Relaxed structures: VWSi4

Films of VWSi4 with (110) faces were cut to different thicknesses. Each has the bulk's composition, and bare surfaces. Indices refer to the conventional cell of the ordered crystal (C2/m). On the tetragonal axes of the simpler crystal in which V and W aren't told apart, (110) is of the type {101}. The in-plane lattice was held at the bulk's, and all atoms relaxed.

VWSi4 (C2/m), relaxed in r2SCAN (VASP):
{"group": "C2/m", "cell": {"a": 8.395, "b": 3.176, "c": 6.319, "beta": 112.09}, "sites": [["Si", "4i", 0.1641, 0.5, 0.3254], ["Si", "4i", 0.1658, 0.5, 0.8392], ["V", "2a", 0, 0, 0], ["W", "2c", 0, 0, 0.5]]}

VWSi4 (C2/m), relaxed in PBEsol (VASP):
{"group": "C2/m", "cell": {"a": 8.403, "b": 3.167, "c": 6.304, "beta": 112.0}, "sites": [["Si", "4i", 0.1643, 0.5, 0.3255], ["Si", "4i", 0.1658, 0.5, 0.8393], ["V", "2a", 0, 0, 0], ["W", "2c", 0, 0, 0.5]]}

The (110) surface of VWSi4 (C2/m), 5.9 Å film, relaxed in r2SCAN (VASP):
12
Lattice="6.3195 -0.0001 0 -1.5783 4.2013 0 0 0 17.9033" pbc="T T F"
Si 4.804 0.514 6.643
Si 1.514 0.555 6.645
V 4.746 2.941 7.505
W 1.578 2.975 7.525
Si 3.181 1.228 8.43
Si -0.023 1.228 8.461
Si 3.186 3.601 9.442
Si -0.018 3.602 9.473
W 1.585 1.855 10.379
V 4.736 1.889 10.399
Si 3.227 0.073 11.258
Si 6.257 0.114 11.261

The (110) surface of VWSi4 (C2/m), 5.9 Å film, relaxed in PBEsol (VASP):
12
Lattice="6.3034 -0.0001 0 -1.5742 4.2051 0 0 0 17.9033" pbc="T T F"
Si 1.519 0.548 6.645
Si 4.786 0.518 6.637
V 4.731 2.943 7.512
W 1.578 2.97 7.527
Si 3.18 1.226 8.439
Si -0.028 1.23 8.461
Si 3.183 3.604 9.442
Si -0.025 3.608 9.465
W 1.577 1.864 10.377
V 4.728 1.891 10.391
Si 3.21 0.081 11.258
Si 6.247 0.11 11.267

The (110) surface of VWSi4 (C2/m), 8.8 Å film, relaxed in r2SCAN (VASP):
18
Lattice="6.3195 -0.0001 0 -1.5783 4.2013 0 0 0 20.8369" pbc="T T F"
Si 4.808 0.51 6.612
Si 1.514 0.553 6.644
W 1.585 2.987 7.539
V 4.742 2.96 7.506
Si -0.039 1.235 8.438
Si 3.201 1.238 8.411
Si -0.022 3.61 9.426
Si 3.183 3.625 9.431
W 1.582 1.819 10.418
V 4.741 1.819 10.418
Si 3.185 0.028 11.411
Si 6.3 0.013 11.406
Si -0.038 2.401 12.426
Si 3.203 2.403 12.398
W 1.578 0.651 13.298
V 4.74 0.679 13.331
Si 1.649 3.086 14.193
Si 4.674 3.128 14.225

The (110) surface of VWSi4 (C2/m), 8.8 Å film, relaxed in PBEsol (VASP):
18
Lattice="6.3034 -0.0001 0 -1.5742 4.2051 0 0 0 20.8369" pbc="T T F"
Si 1.516 0.544 6.637
Si 4.791 0.507 6.614
W 1.579 2.978 7.542
V 4.73 2.955 7.524
Si -0.038 1.228 8.442
Si 3.191 1.23 8.417
Si -0.026 3.61 9.429
Si 3.179 3.622 9.433
W 1.578 1.821 10.418
V 4.729 1.821 10.418
Si 3.181 0.032 11.407
Si 6.28 0.02 11.404
Si -0.036 2.412 12.42
Si 3.193 2.414 12.395
W 1.576 0.664 13.295
V 4.729 0.687 13.313
Si 1.639 3.098 14.2
Si 4.668 3.135 14.223

The (110) surface of VWSi4 (C2/m), 11.7 Å film, relaxed in r2SCAN (VASP):
24
Lattice="6.3195 -0.0001 0 -1.5783 4.2013 0 0 0 23.7704" pbc="T T F"
Si 4.807 0.518 6.604
Si 1.512 0.561 6.642
W 1.583 2.993 7.537
V 4.742 2.965 7.494
Si -0.044 1.241 8.435
Si 3.203 1.242 8.409
Si -0.019 3.617 9.425
Si 3.184 3.628 9.427
W 1.58 1.825 10.423
V 4.742 1.828 10.412
Si 3.203 0.04 11.406
Si 6.283 0.026 11.397
Si -0.039 2.408 12.364
Si 3.199 2.422 12.373
W 1.583 0.623 13.347
V 4.74 0.619 13.358
Si 1.604 3.031 14.345
Si 4.721 3.021 14.344
Si 3.207 1.206 15.335
Si -0.04 1.205 15.361
W 0.002 3.656 16.234
V 3.163 3.684 16.277
Si 1.652 1.887 17.128
Si 4.676 1.929 17.167

The (110) surface of VWSi4 (C2/m), 11.7 Å film, relaxed in PBEsol (VASP):
24
Lattice="6.3034 -0.0001 0 -1.5742 4.2051 0 0 0 23.7704" pbc="T T F"
Si 1.516 0.544 6.64
Si 4.788 0.51 6.61
W 1.578 2.976 7.542
V 4.729 2.954 7.518
Si -0.042 1.225 8.442
Si 3.193 1.226 8.421
Si -0.024 3.609 9.428
Si 3.18 3.618 9.431
W 1.577 1.82 10.427
V 4.73 1.823 10.419
Si 3.194 0.036 11.404
Si 6.267 0.024 11.397
Si -0.039 2.413 12.367
Si 3.191 2.425 12.374
W 1.578 0.63 13.344
V 4.728 0.627 13.351
Si 1.605 3.046 14.342
Si 4.705 3.037 14.34
Si -0.038 1.223 15.35
Si 3.197 1.224 15.328
W 0.002 3.679 16.228
V 3.156 3.701 16.253
Si 1.639 1.905 17.131
Si 4.67 1.94 17.16
